Relaxed structures: CsBH4

In CsBH4, every B atom was replaced by Al, Ga or In. Each began in the structure of CsBH4, and the atoms and the lattice relaxed within its symmetry.

CsBH4 (F-43m), relaxed in r2SCAN (our DFT code):
{"group": "F-43m", "cell": {"a": 7.337}, "sites": [["B", "4b", 0, 0, 0.5], ["Cs", "4a", 0, 0, 0], ["H", "16e", 0.0965, 0.0965, 0.4035]]}

CsBH4 (F-43m), relaxed in LDA (our DFT code):
{"group": "F-43m", "cell": {"a": 7.042}, "sites": [["B", "4b", 0, 0, 0.5], ["Cs", "4a", 0, 0, 0], ["H", "16e", 0.101, 0.101, 0.399]]}

CsBH4 (F-43m), relaxed in SCAN+rVV10 (VASP):
{"group": "F-43m", "cell": {"a": 7.225}, "sites": [["B", "4b", 0, 0, 0.5], ["Cs", "4a", 0, 0, 0], ["H", "16e", 0.098, 0.098, 0.402]]}

CsBH4 (F-43m), relaxed in r2SCAN+D3(BJ) (GPAW):
{"group": "F-43m", "cell": {"a": 7.251}, "sites": [["B", "4b", 0, 0, 0.5], ["Cs", "4a", 0, 0, 0], ["H", "16e", 0.0976, 0.0976, 0.4024]]}

CsBH4 (F-43m), relaxed in SCAN0 (VASP):
{"group": "F-43m", "cell": {"a": 7.267}, "sites": [["B", "4b", 0, 0, 0.5], ["Cs", "4a", 0, 0, 0], ["H", "16e", 0.0971, 0.0971, 0.4029]]}

CsAlH4 (F-43m), unstable to distortion according to a learned potential, relaxed in PBEsol (VASP):
{"group": "F-43m", "cell": {"a": 7.803}, "sites": [["Al", "4b", 0, 0, 0.5], ["Cs", "4a", 0, 0, 0], ["H", "16e", 0.1213, 0.1213, 0.3787]]}

CsAlH4 (F-43m), unstable to distortion according to a learned potential, relaxed in LDA (our DFT code):
{"group": "F-43m", "cell": {"a": 7.582}, "sites": [["Al", "4b", 0, 0, 0.5], ["Cs", "4a", 0, 0, 0], ["H", "16e", 0.1245, 0.1245, 0.3755]]}

CsAlH4 (F-43m), unstable to distortion according to a learned potential, relaxed in SCAN+rVV10 (VASP):
{"group": "F-43m", "cell": {"a": 7.852}, "sites": [["Al", "4b", 0, 0, 0.5], ["Cs", "4a", 0, 0, 0], ["H", "16e", 0.1194, 0.1194, 0.3806]]}

CsAlH4 (F-43m), unstable to distortion according to a learned potential, relaxed in r2SCAN+D3(BJ) (GPAW):
{"group": "F-43m", "cell": {"a": 7.89}, "sites": [["Al", "4b", 0, 0, 0.5], ["Cs", "4a", 0, 0, 0], ["H", "16e", 0.1188, 0.1188, 0.3812]]}

CsAlH4 (F-43m), unstable to distortion according to a learned potential, relaxed in SCAN0 (VASP):
{"group": "F-43m", "cell": {"a": 7.919}, "sites": [["Al", "4b", 0, 0, 0.5], ["Cs", "4a", 0, 0, 0], ["H", "16e", 0.1179, 0.1179, 0.3821]]}

CsAlH4 (F-43m), unstable to distortion according to a learned potential, relaxed in HSE06 (our DFT code):
{"group": "F-43m", "cell": {"a": 8.053}, "sites": [["Al", "4b", 0, 0, 0.5], ["Cs", "4a", 0, 0, 0], ["H", "16e", 0.1167, 0.1167, 0.3833]]}

CsGaH4 (F-43m), relaxed in r2SCAN (our DFT code):
{"group": "F-43m", "cell": {"a": 7.892}, "sites": [["Cs", "4a", 0, 0, 0], ["Ga", "4b", 0, 0, 0.5], ["H", "16e", 0.1159, 0.1159, 0.3841]]}

CsGaH4 (F-43m), relaxed in PBEsol (VASP):
{"group": "F-43m", "cell": {"a": 7.708}, "sites": [["Cs", "4a", 0, 0, 0], ["Ga", "4b", 0, 0, 0.5], ["H", "16e", 0.1194, 0.1194, 0.3806]]}

CsGaH4 (F-43m), relaxed in LDA (our DFT code):
{"group": "F-43m", "cell": {"a": 7.497}, "sites": [["Cs", "4a", 0, 0, 0], ["Ga", "4b", 0, 0, 0.5], ["H", "16e", 0.1223, 0.1223, 0.3777]]}

CsGaH4 (F-43m), relaxed in SCAN+rVV10 (VASP):
{"group": "F-43m", "cell": {"a": 7.749}, "sites": [["Cs", "4a", 0, 0, 0], ["Ga", "4b", 0, 0, 0.5], ["H", "16e", 0.1178, 0.1178, 0.3822]]}

CsGaH4 (F-43m), relaxed in r2SCAN+D3(BJ) (GPAW):
{"group": "F-43m", "cell": {"a": 7.807}, "sites": [["Cs", "4a", 0, 0, 0], ["Ga", "4b", 0, 0, 0.5], ["H", "16e", 0.1193, 0.1193, 0.3807]]}

CsGaH4 (F-43m), relaxed in SCAN0 (VASP):
{"group": "F-43m", "cell": {"a": 7.834}, "sites": [["Cs", "4a", 0, 0, 0], ["Ga", "4b", 0, 0, 0.5], ["H", "16e", 0.1166, 0.1166, 0.3834]]}

CsGaH4 (F-43m), relaxed in HSE06 (our DFT code):
{"group": "F-43m", "cell": {"a": 7.966}, "sites": [["Cs", "4a", 0, 0, 0], ["Ga", "4b", 0, 0, 0.5], ["H", "16e", 0.1156, 0.1156, 0.3844]]}

CsInH4 (F-43m), unstable to distortion according to a learned potential, relaxed in PBEsol (VASP):
{"group": "F-43m", "cell": {"a": 7.982}, "sites": [["Cs", "4a", 0, 0, 0], ["H", "16e", 0.1279, 0.1279, 0.3721], ["In", "4b", 0, 0, 0.5]]}

CsInH4 (F-43m), unstable to distortion according to a learned potential, relaxed in LDA (our DFT code):
{"group": "F-43m", "cell": {"a": 7.751}, "sites": [["Cs", "4a", 0, 0, 0], ["H", "16e", 0.1312, 0.1312, 0.3688], ["In", "4b", 0, 0, 0.5]]}

CsInH4 (F-43m), unstable to distortion according to a learned potential, relaxed in SCAN+rVV10 (VASP):
{"group": "F-43m", "cell": {"a": 8.032}, "sites": [["Cs", "4a", 0, 0, 0], ["H", "16e", 0.1264, 0.1264, 0.3736], ["In", "4b", 0, 0, 0.5]]}

CsInH4 (F-43m), unstable to distortion according to a learned potential, relaxed in r2SCAN+D3(BJ) (GPAW):
{"group": "F-43m", "cell": {"a": 8.067}, "sites": [["Cs", "4a", 0, 0, 0], ["H", "16e", 0.1259, 0.1259, 0.3741], ["In", "4b", 0, 0, 0.5]]}

CsInH4 (F-43m), unstable to distortion according to a learned potential, relaxed in SCAN0 (VASP):
{"group": "F-43m", "cell": {"a": 8.111}, "sites": [["Cs", "4a", 0, 0, 0], ["H", "16e", 0.1249, 0.1249, 0.3751], ["In", "4b", 0, 0, 0.5]]}

CsInH4 (F-43m), unstable to distortion according to a learned potential, relaxed in HSE06 (our DFT code):
{"group": "F-43m", "cell": {"a": 8.286}, "sites": [["Cs", "4a", 0, 0, 0], ["H", "16e", 0.1232, 0.1232, 0.3768], ["In", "4b", 0, 0, 0.5]]}
